Relaxed structures: Ru4CoNi3

Hydrostatic pressure was applied to Ru4CoNi3. The atoms and the lattice relaxed at each pressure.

Ru4CoNi3 (Imm2), at 5 GPa, spin-polarized, relaxed in PBEsol:
{"group": "Imm2", "cell": {"a": 2.601, "b": 16.12, "c": 4.503}, "sites": [["Co", "2b", 0, 0.5, 0.3334], ["Ni", "2a", 0, 0, 0.3317], ["Ni", "4d", 0, 0.2501, 0.3334], ["Ru", "4d", 0, 0.1234, 0.667], ["Ru", "4d", 0, 0.3751, 0.667]]}

Ru4CoNi3 (Imm2), at 5 GPa, spin-polarized, relaxed in r2SCAN:
{"group": "Imm2", "cell": {"a": 2.615, "b": 16.198, "c": 4.529}, "sites": [["Co", "2b", 0, 0.5, 0.6641], ["Ni", "2a", 0, 0, 0.6684], ["Ni", "4d", 0, 0.2504, 0.6668], ["Ru", "4d", 0, 0.1243, 0.3345], ["Ru", "4d", 0, 0.3748, 0.3325]]}

Ru4CoNi3 (Imm2), at 10 GPa, spin-polarized, relaxed in PBEsol:
{"group": "Imm2", "cell": {"a": 2.588, "b": 16.035, "c": 4.48}, "sites": [["Co", "2b", 0, 0.5, 0.3334], ["Ni", "2a", 0, 0, 0.3318], ["Ni", "4d", 0, 0.2501, 0.3334], ["Ru", "4d", 0, 0.1234, 0.667], ["Ru", "4d", 0, 0.3751, 0.667]]}

Ru4CoNi3 (Imm2), at 10 GPa, spin-polarized, relaxed in r2SCAN:
{"group": "Imm2", "cell": {"a": 2.601, "b": 16.106, "c": 4.505}, "sites": [["Co", "2b", 0, 0.5, 0.3356], ["Ni", "2a", 0, 0, 0.3316], ["Ni", "4d", 0, 0.2504, 0.3333], ["Ru", "4d", 0, 0.1242, 0.6657], ["Ru", "4d", 0, 0.3748, 0.6674]]}

Ru4CoNi3 (Imm2), at 20 GPa, spin-polarized, relaxed in PBEsol:
{"group": "Imm2", "cell": {"a": 2.563, "b": 15.883, "c": 4.439}, "sites": [["Co", "2b", 0, 0.5, 0.3333], ["Ni", "2a", 0, 0, 0.3319], ["Ni", "4d", 0, 0.2501, 0.3334], ["Ru", "4d", 0, 0.1235, 0.667], ["Ru", "4d", 0, 0.3751, 0.667]]}

Ru4CoNi3 (Imm2), at 20 GPa, spin-polarized, relaxed in r2SCAN:
{"group": "Imm2", "cell": {"a": 2.576, "b": 15.944, "c": 4.461}, "sites": [["Co", "2b", 0, 0.5, 0.3351], ["Ni", "2a", 0, 0, 0.3316], ["Ni", "4d", 0, 0.2503, 0.3333], ["Ru", "4d", 0, 0.1242, 0.6659], ["Ru", "4d", 0, 0.3749, 0.6674]]}
